Relaxed structures: Cd4SSe3

In Cd4SSe3, a fraction x of the Se atoms was replaced by Te. Every composition used one cell of 16 atoms with 6 of these sites, and the atoms and the lattice relaxed.

Cd4SSe3 (Pmn21), relaxed in optPBE-vdW (VASP):
{"group": "Pmn2_1", "cell": {"a": 8.705, "b": 7.534, "c": 7.117}, "sites": [["Cd", "2a", 0, 0.1702, 0.5156], ["Cd", "2a", 0, 0.8454, 0.0003], ["Cd", "4b", 0.2437, 0.3293, 0.9996], ["S", "2a", 0, 0.1688, 0.8792], ["Se", "2a", 0, 0.8369, 0.3792], ["Se", "4b", 0.249, 0.6678, 0.8785]]}

Cd4SSe3 (Pmn21), relaxed in HISS (our DFT code):
{"group": "Pmn2_1", "cell": {"a": 8.553, "b": 7.408, "c": 6.97}, "sites": [["Cd", "2a", 0, 0.1698, 0.5151], ["Cd", "2a", 0, 0.8448, 0.9998], ["Cd", "4b", 0.2437, 0.3293, 0.9991], ["S", "2a", 0, 0.1683, 0.8797], ["Se", "2a", 0, 0.8367, 0.3797], ["Se", "4b", 0.2492, 0.6677, 0.879]]}

Cd4SSe3 (Pmn21), relaxed in vdW-DF-C09 (SIESTA):
{"group": "Pmn2_1", "cell": {"a": 8.555, "b": 7.401, "c": 6.98}, "sites": [["Cd", "2a", 0, 0.1698, 0.5153], ["Cd", "2a", 0, 0.8464, 0.0004], ["Cd", "4b", 0.2432, 0.3295, 0.9993], ["S", "2a", 0, 0.1691, 0.8791], ["Se", "2a", 0, 0.836, 0.3797], ["Se", "4b", 0.2487, 0.6681, 0.8787]]}

Cd4STeSe2 (Pc), relaxed in PBEsol (our DFT code):
{"group": "Pc", "cell": {"a": 7.065, "b": 7.486, "c": 11.172, "beta": 129.22}, "sites": [["Cd", "2a", 0.2481, 0.3118, 0.7434], ["Cd", "2a", 0.5311, 0.1628, 0.5092], ["Cd", "2a", 0.7381, 0.3348, 0.2567], ["Cd", "2a", 0.9974, 0.1484, 0.9907], ["S", "2a", 0.8785, 0.1672, 0.4986], ["Se", "2a", 0.3815, 0.1626, 0.0016], ["Se", "2a", 0.6287, 0.3262, 0.7507], ["Te", "2a", 0.1271, 0.3347, 0.2491]]}

Cd4STeSe2 (Pc), relaxed in r2SCAN (our DFT code):
{"group": "Pc", "cell": {"a": 7.129, "b": 7.557, "c": 11.275, "beta": 129.22}, "sites": [["Cd", "2a", 0.2484, 0.3116, 0.7436], ["Cd", "2a", 0.531, 0.1628, 0.5092], ["Cd", "2a", 0.7374, 0.3351, 0.2565], ["Cd", "2a", 0.9976, 0.1486, 0.9907], ["S", "2a", 0.8786, 0.1671, 0.4986], ["Se", "2a", 0.3816, 0.1625, 0.0016], ["Se", "2a", 0.6288, 0.3259, 0.7507], ["Te", "2a", 0.1271, 0.3349, 0.2491]]}

Cd4STeSe2 (Pc), relaxed in HISS (our DFT code):
{"group": "Pc", "cell": {"a": 7.099, "b": 7.527, "c": 11.223, "beta": 129.23}, "sites": [["Cd", "2a", 0.2484, 0.3118, 0.7435], ["Cd", "2a", 0.5309, 0.163, 0.5092], ["Cd", "2a", 0.7378, 0.3347, 0.2566], ["Cd", "2a", 0.9974, 0.1489, 0.9907], ["S", "2a", 0.8786, 0.1668, 0.4987], ["Se", "2a", 0.3814, 0.1622, 0.0014], ["Se", "2a", 0.6289, 0.3264, 0.7507], ["Te", "2a", 0.1272, 0.335, 0.2492]]}

Cd8S2Te3Se3 (P1), relaxed in PBEsol (our DFT code):
16
Lattice="8.7216 0.0025 -0.0004 0.0021 7.5458 0.0012 -0.0003 0.0011 7.1255" pbc="T T T"
Cd 6.69 2.407 0.062
Cd 0.08 6.46 0.086
Cd 4.279 6.184 0.181
Te 2.16 2.543 2.691
Se 6.569 2.484 2.696
S 4.373 6.236 2.709
Se 8.712 6.327 2.727
Cd 4.445 1.115 3.446
Cd 6.495 5.025 3.456
Cd 2.233 5.19 3.615
Cd 8.644 1.228 3.729
Te 4.345 1.22 6.245
S 0.013 1.256 6.263
Te 6.592 5.036 6.263
Se 2.13 5.1 6.26
Cd 2.027 2.585 7.017

Cd8S2Te3Se3 (P1), relaxed in r2SCAN (our DFT code):
16
Lattice="8.8032 0.0041 -0.0002 0.0036 7.6214 0.001 -0.0002 0.001 7.1927" pbc="T T T"
Cd 6.752 2.429 0.065
Cd 0.085 6.523 0.087
Cd 4.322 6.243 0.181
Se 6.629 2.509 2.722
Te 2.177 2.573 2.716
S 4.415 6.3 2.735
Se 8.794 6.396 2.751
Cd 4.485 1.13 3.478
Cd 6.559 5.076 3.485
Cd 2.252 5.247 3.651
Cd 8.723 1.243 3.764
Te 4.387 1.23 6.305
S 0.014 1.267 6.323
Te 6.659 5.083 6.322
Se 2.153 5.151 6.319
Cd 2.048 2.612 7.082

Cd8S2Te3Se3 (P1), relaxed in optPBE-vdW (VASP):
16
Lattice="8.9147 0.0032 -0.0002 0.0027 7.7164 0.0011 -0.0002 0.001 7.3052" pbc="T T T"
Cd 6.833 2.462 0.061
Cd 0.081 6.606 0.092
Cd 4.378 6.322 0.186
Se 6.714 2.539 2.759
Te 2.206 2.603 2.755
S 4.471 6.379 2.775
Se 8.905 6.474 2.794
Cd 4.54 1.144 3.54
Cd 6.639 5.137 3.551
Cd 2.282 5.306 3.708
Cd 8.838 1.26 3.823
Te 4.441 1.244 6.4
S 0.014 1.285 6.418
Te 6.741 5.149 6.419
Se 2.179 5.216 6.416
Cd 2.076 2.642 7.199

Cd8S2Te3Se3 (P1), relaxed in HISS (our DFT code):
16
Lattice="8.7622 0.003 -0.0003 0.0026 7.5891 0.0012 -0.0003 0.0012 7.1609" pbc="T T T"
Cd 6.721 2.42 0.065
Cd 0.083 6.492 0.082
Cd 4.299 6.218 0.18
Se 6.599 2.499 2.71
Te 2.168 2.561 2.706
S 4.393 6.276 2.722
Se 8.753 6.369 2.737
Cd 4.465 1.126 3.465
Cd 6.527 5.056 3.471
Cd 2.242 5.222 3.634
Cd 8.683 1.237 3.746
Te 4.367 1.225 6.278
S 0.012 1.262 6.295
Se 2.143 5.126 6.292
Te 6.623 5.061 6.294
Cd 2.038 2.597 7.053

Cd8S2Te3Se3 (P1), relaxed in vdW-DF-C09 (SIESTA):
16
Lattice="8.7587 0.0094 0.0006 0.0082 7.5735 -0.0005 0.0005 -0.0005 7.1635" pbc="T T T"
Cd 6.715 2.413 0.056
Cd 0.102 6.497 0.098
Cd 4.316 6.202 0.183
Se 6.59 2.493 2.703
Te 2.162 2.557 2.705
S 4.402 6.26 2.721
Se 8.75 6.348 2.745
Cd 4.458 1.119 3.465
Cd 6.522 5.038 3.479
Cd 2.254 5.219 3.633
Cd 8.673 1.234 3.749
Te 4.354 1.227 6.278
S 0.016 1.26 6.29
Se 2.152 5.128 6.287
Te 6.649 5.06 6.296
Cd 2.026 2.606 7.057

Cd8S2Te5Se (P1), relaxed in PBEsol (our DFT code):
16
Lattice="8.8623 -0.0061 0 -0.0052 7.664 -0.001 0 -0.0009 7.2483" pbc="T T T"
Cd 2.079 2.481 0.116
Cd 4.414 6.333 0.222
Te 6.63 2.518 2.747
Te 0.036 6.448 2.743
S 4.377 6.354 2.75
Se 2.231 2.512 2.761
Cd 6.494 5.209 3.546
Cd 4.336 1.1 3.566
Cd 2.347 5.041 3.551
Cd 0.091 1.376 3.832
Te 6.66 5.139 6.346
Te 4.404 1.239 6.376
S 0.039 1.338 6.372
Te 2.189 5.085 6.358
Cd 6.796 2.477 7.192
Cd 0.009 6.618 7.191

Cd8S2Te5Se (P1), relaxed in r2SCAN (our DFT code):
16
Lattice="8.9482 -0.0081 -0.0001 -0.007 7.745 -0.0009 -0.0001 -0.0008 7.3212" pbc="T T T"
Cd 2.095 2.504 0.12
Cd 4.455 6.396 0.223
Se 2.253 2.541 2.789
Te 6.694 2.546 2.774
S 4.421 6.422 2.777
Te 0.04 6.522 2.771
Cd 4.376 1.113 3.601
Cd 2.372 5.094 3.586
Cd 6.562 5.266 3.582
Cd 0.094 1.395 3.871
Te 4.44 1.247 6.44
S 0.035 1.349 6.437
Te 2.209 5.133 6.422
Te 6.722 5.19 6.41
Cd 6.856 2.5 7.263
Cd 0.008 6.684 7.263

Cd8S2Te5Se (P1), relaxed in HISS (our DFT code):
16
Lattice="8.9059 -0.006 0 -0.0052 7.7116 -0.0011 0 -0.0011 7.2879" pbc="T T T"
Cd 2.088 2.494 0.115
Cd 4.436 6.37 0.222
Se 2.241 2.532 2.775
Te 6.663 2.538 2.762
S 4.402 6.396 2.764
Te 0.038 6.493 2.759
Cd 4.356 1.112 3.583
Cd 2.36 5.075 3.57
Cd 6.529 5.244 3.568
Cd 0.093 1.388 3.852
Te 4.423 1.241 6.41
S 0.036 1.341 6.408
Te 2.201 5.113 6.393
Te 6.692 5.167 6.383
Cd 6.826 2.49 7.232
Cd 0.01 6.653 7.231

Cd4STe3 (Pmn21), relaxed in optPBE-vdW (VASP):
{"group": "Pmn2_1", "cell": {"a": 9.135, "b": 7.899, "c": 7.495}, "sites": [["Cd", "2a", 0, 0.174, 0.5324], ["Cd", "2a", 0, 0.862, 0.9964], ["Cd", "4b", 0.2342, 0.3245, 0.9944], ["S", "2a", 0, 0.1713, 0.879], ["Te", "2a", 0, 0.8409, 0.3792], ["Te", "4b", 0.248, 0.6701, 0.8774]]}

Cd4STe3 (Pmn21), relaxed in HISS (our DFT code):
{"group": "Pmn2_1", "cell": {"a": 8.98, "b": 7.773, "c": 7.352}, "sites": [["Cd", "2a", 0, 0.1736, 0.5326], ["Cd", "2a", 0, 0.8619, 0.9953], ["Cd", "4b", 0.2339, 0.324, 0.994], ["S", "2a", 0, 0.171, 0.8794], ["Te", "2a", 0, 0.8409, 0.3793], ["Te", "4b", 0.2482, 0.6698, 0.878]]}

Cd4STe3 (Pmn21), relaxed in vdW-DF-C09 (SIESTA):
{"group": "Pmn2_1", "cell": {"a": 8.98, "b": 7.739, "c": 7.352}, "sites": [["Cd", "2a", 0, 0.172, 0.5327], ["Cd", "2a", 0, 0.8649, 0.9967], ["Cd", "4b", 0.2331, 0.3259, 0.9941], ["S", "2a", 0, 0.1732, 0.8786], ["Te", "2a", 0, 0.8379, 0.3795], ["Te", "4b", 0.2477, 0.6723, 0.8774]]}
